Relaxed structures: VNiIrPt

In VNiIrPt, every V atom was replaced by Cr, Mn or Nb. Each began in the structure of VNiIrPt, and the atoms and the lattice relaxed within its symmetry.

VNiIrPt (Pmmm), spin-polarized, relaxed in r2SCAN (our DFT code):
{"group": "Pmmm", "cell": {"a": 3.61, "b": 3.763, "c": 3.901}, "sites": [["Ir", "1f", 0.5, 0.5, 0], ["Ni", "1g", 0, 0.5, 0.5], ["Pt", "1d", 0.5, 0, 0.5], ["V", "1a", 0, 0, 0]]}

VNiIrPt (Pmmm), spin-polarized, relaxed in AM05 (VASP):
{"group": "Pmmm", "cell": {"a": 3.606, "b": 3.74, "c": 3.843}, "sites": [["Ir", "1f", 0.5, 0.5, 0], ["Ni", "1g", 0, 0.5, 0.5], ["Pt", "1d", 0.5, 0, 0.5], ["V", "1a", 0, 0, 0]]}

VNiIrPt (Pmmm), spin-polarized, relaxed in MS-B86bl (VASP):
{"group": "Pmmm", "cell": {"a": 3.605, "b": 3.756, "c": 3.872}, "sites": [["Ir", "1f", 0.5, 0.5, 0], ["Ni", "1g", 0, 0.5, 0.5], ["Pt", "1d", 0.5, 0, 0.5], ["V", "1a", 0, 0, 0]]}

VNiIrPt (Pmmm), spin-polarized, relaxed in r2SCAN+rVV10 (our DFT code):
{"group": "Pmmm", "cell": {"a": 3.598, "b": 3.752, "c": 3.888}, "sites": [["Ir", "1f", 0.5, 0.5, 0], ["Ni", "1g", 0, 0.5, 0.5], ["Pt", "1d", 0.5, 0, 0.5], ["V", "1a", 0, 0, 0]]}

VNiIrPt (Pmmm), spin-polarized, relaxed in HSE06 (our DFT code) (doubtful):
{"group": "Pmmm", "cell": {"a": 3.589, "b": 3.835, "c": 3.918}, "sites": [["Ir", "1f", 0.5, 0.5, 0], ["Ni", "1g", 0, 0.5, 0.5], ["Pt", "1d", 0.5, 0, 0.5], ["V", "1a", 0, 0, 0]]}

VNiIrPt (Pmmm), spin-polarized, relaxed in HISS (our DFT code) (doubtful):
{"group": "Pmmm", "cell": {"a": 3.574, "b": 3.87, "c": 3.914}, "sites": [["Ir", "1f", 0.5, 0.5, 0], ["Ni", "1g", 0, 0.5, 0.5], ["Pt", "1d", 0.5, 0, 0.5], ["V", "1a", 0, 0, 0]]}

CrNiIrPt (Pmmm), spin-polarized, relaxed in PBEsol (our DFT code):
{"group": "Pmmm", "cell": {"a": 3.606, "b": 3.752, "c": 3.815}, "sites": [["Cr", "1a", 0, 0, 0], ["Ir", "1f", 0.5, 0.5, 0], ["Ni", "1g", 0, 0.5, 0.5], ["Pt", "1d", 0.5, 0, 0.5]]}

CrNiIrPt (Pmmm), spin-polarized, relaxed in r2SCAN+rVV10 (our DFT code):
{"group": "Pmmm", "cell": {"a": 3.613, "b": 3.785, "c": 3.836}, "sites": [["Cr", "1a", 0, 0, 0], ["Ir", "1f", 0.5, 0.5, 0], ["Ni", "1g", 0, 0.5, 0.5], ["Pt", "1d", 0.5, 0, 0.5]]}

CrNiIrPt (Pmmm), spin-polarized, relaxed in HSE06 (our DFT code) (doubtful):
{"group": "Pmmm", "cell": {"a": 3.646, "b": 3.84, "c": 3.915}, "sites": [["Cr", "1a", 0, 0, 0], ["Ir", "1d", 0.5, 0, 0.5], ["Ni", "1g", 0, 0.5, 0.5], ["Pt", "1f", 0.5, 0.5, 0]]}

CrNiIrPt (Pmmm), spin-polarized, relaxed in HISS (our DFT code) (doubtful):
{"group": "Pmmm", "cell": {"a": 3.65, "b": 3.837, "c": 3.936}, "sites": [["Cr", "1a", 0, 0, 0], ["Ir", "1d", 0.5, 0, 0.5], ["Ni", "1g", 0, 0.5, 0.5], ["Pt", "1f", 0.5, 0.5, 0]]}

MnNiIrPt (Pmmm), spin-polarized, relaxed in PBEsol (our DFT code):
{"group": "Pmmm", "cell": {"a": 3.587, "b": 3.775, "c": 3.814}, "sites": [["Ir", "1f", 0.5, 0.5, 0], ["Mn", "1a", 0, 0, 0], ["Ni", "1g", 0, 0.5, 0.5], ["Pt", "1d", 0.5, 0, 0.5]]}

MnNiIrPt (Pmmm), spin-polarized, relaxed in r2SCAN+rVV10 (our DFT code):
{"group": "Pmmm", "cell": {"a": 3.613, "b": 3.803, "c": 3.845}, "sites": [["Ir", "1f", 0.5, 0.5, 0], ["Mn", "1a", 0, 0, 0], ["Ni", "1g", 0, 0.5, 0.5], ["Pt", "1d", 0.5, 0, 0.5]]}

MnNiIrPt (Pmmm), spin-polarized, relaxed in HSE06 (our DFT code) (doubtful):
{"group": "Pmmm", "cell": {"a": 3.54, "b": 3.952, "c": 3.996}, "sites": [["Ir", "1d", 0.5, 0, 0.5], ["Mn", "1a", 0, 0, 0], ["Ni", "1g", 0, 0.5, 0.5], ["Pt", "1f", 0.5, 0.5, 0]]}

NbNiIrPt (Pmmm), relaxed in PBEsol (our DFT code):
{"group": "Pmmm", "cell": {"a": 3.771, "b": 3.795, "c": 3.935}, "sites": [["Ir", "1f", 0.5, 0.5, 0], ["Nb", "1a", 0, 0, 0], ["Ni", "1g", 0, 0.5, 0.5], ["Pt", "1d", 0.5, 0, 0.5]]}

NbNiIrPt (Pmmm), relaxed in AM05 (VASP):
{"group": "Pmmm", "cell": {"a": 3.777, "b": 3.793, "c": 3.931}, "sites": [["Ir", "1f", 0.5, 0.5, 0], ["Nb", "1a", 0, 0, 0], ["Ni", "1g", 0, 0.5, 0.5], ["Pt", "1d", 0.5, 0, 0.5]]}

NbNiIrPt (Pmmm), relaxed in MS-B86bl (VASP):
{"group": "Pmmm", "cell": {"a": 3.778, "b": 3.798, "c": 3.936}, "sites": [["Ir", "1f", 0.5, 0.5, 0], ["Nb", "1a", 0, 0, 0], ["Ni", "1g", 0, 0.5, 0.5], ["Pt", "1d", 0.5, 0, 0.5]]}

NbNiIrPt (Pmmm), relaxed in r2SCAN+rVV10 (our DFT code):
{"group": "Pmmm", "cell": {"a": 3.771, "b": 3.803, "c": 3.948}, "sites": [["Ir", "1f", 0.5, 0.5, 0], ["Nb", "1a", 0, 0, 0], ["Ni", "1g", 0, 0.5, 0.5], ["Pt", "1d", 0.5, 0, 0.5]]}

NbNiIrPt (Pmmm), relaxed in HSE06 (our DFT code):
{"group": "Pmmm", "cell": {"a": 3.754, "b": 3.801, "c": 3.956}, "sites": [["Ir", "1f", 0.5, 0.5, 0], ["Nb", "1a", 0, 0, 0], ["Ni", "1g", 0, 0.5, 0.5], ["Pt", "1d", 0.5, 0, 0.5]]}

NbNiIrPt (Pmmm), relaxed in HISS (our DFT code):
{"group": "Pmmm", "cell": {"a": 3.738, "b": 3.791, "c": 3.941}, "sites": [["Ir", "1f", 0.5, 0.5, 0], ["Nb", "1a", 0, 0, 0], ["Ni", "1g", 0, 0.5, 0.5], ["Pt", "1d", 0.5, 0, 0.5]]}

MnNiIrPt (Pmmm), held on the lattice of VNiIrPt, spin-polarized, relaxed in r2SCAN (our DFT code):
{"group": "Pmmm", "cell": {"a": 3.61, "b": 3.763, "c": 3.901}, "sites": [["Ir", "1f", 0.5, 0.5, 0], ["Mn", "1a", 0, 0, 0], ["Ni", "1g", 0, 0.5, 0.5], ["Pt", "1d", 0.5, 0, 0.5]]}

MnNiIrPt (Pmmm), held on the lattice of VNiIrPt, spin-polarized, relaxed in PBEsol (our DFT code):
{"group": "Pmmm", "cell": {"a": 3.61, "b": 3.747, "c": 3.851}, "sites": [["Ir", "1f", 0.5, 0.5, 0], ["Mn", "1a", 0, 0, 0], ["Ni", "1g", 0, 0.5, 0.5], ["Pt", "1d", 0.5, 0, 0.5]]}

MnNiIrPt (Pmmm), held on the lattice of VNiIrPt, spin-polarized, relaxed in r2SCAN+rVV10 (our DFT code):
{"group": "Pmmm", "cell": {"a": 3.598, "b": 3.753, "c": 3.887}, "sites": [["Ir", "1f", 0.5, 0.5, 0], ["Mn", "1a", 0, 0, 0], ["Ni", "1g", 0, 0.5, 0.5], ["Pt", "1d", 0.5, 0, 0.5]]}

MnNiIrPt (Pmmm), held on the lattice of VNiIrPt, spin-polarized, relaxed in HSE06 (our DFT code) (doubtful):
{"group": "Pmmm", "cell": {"a": 3.589, "b": 3.835, "c": 3.918}, "sites": [["Ir", "1f", 0.5, 0.5, 0], ["Mn", "1a", 0, 0, 0], ["Ni", "1g", 0, 0.5, 0.5], ["Pt", "1d", 0.5, 0, 0.5]]}

MnNiIrPt (Pmmm), held on the lattice of VNiIrPt, spin-polarized, relaxed in HISS (our DFT code) (doubtful):
{"group": "Pmmm", "cell": {"a": 3.574, "b": 3.87, "c": 3.914}, "sites": [["Ir", "1f", 0.5, 0.5, 0], ["Mn", "1a", 0, 0, 0], ["Ni", "1g", 0, 0.5, 0.5], ["Pt", "1d", 0.5, 0, 0.5]]}
